Crystal record: Nb3Te5Se (Cm)

Nb3Te5Se was modelled from NbTe2 (C2/m) by replacing 16.7% of the Te by Se in an ordered pattern.

How was it computed?
PBE+D3(BJ): plane-wave DFT (GPAW), gave the structure

Computing times, on virtual CPUs of a shared server
Method | k-points | One run
PBE+D3(BJ) (GPAW) | 9×9×4 | 2.2 min on 8 CPUs
One run is the wall time to compute the 9-atom cell from scratch, at fixed geometry with those k-points, plus any analysis of its bands, orbitals and charges, which differs between methods.

The density of states is a broadened average over interpolated bands, and can be 20% or more from the value at the Fermi level itself.

Where are the atoms?
The crystal is monoclinic (Cm). Its primitive cell in fractional coordinates:
a, b, c = 3.55, 7.292, 9.153 Å; α, β, γ = 108.71°, 90°, 104.09°
Nb 0.9981 0.9962 0.9991
Nb 0.3635 0.7271 0.7164
Nb 0.634 0.2679 0.2887
Se 0.357 0.714 0.9844
Te 0.6569 0.3138 0.0114
Te 0.6989 0.3979 0.6229
Te 0.2978 0.5956 0.3821
Te 0.9911 0.9823 0.3058
Te 0.0026 0.0053 0.6892

What does the calculation predict?
Method | Formation energy (eV/atom) | Volume per atom (Å³) | Density of states within 0.4 eV of E_F (states/eV per atom)
PBE+D3(BJ) | −0.548 | 24.09 | 0.39

It has no band gap in PBE+D3(BJ), and the states at the Fermi level are mainly Nb d and Te p.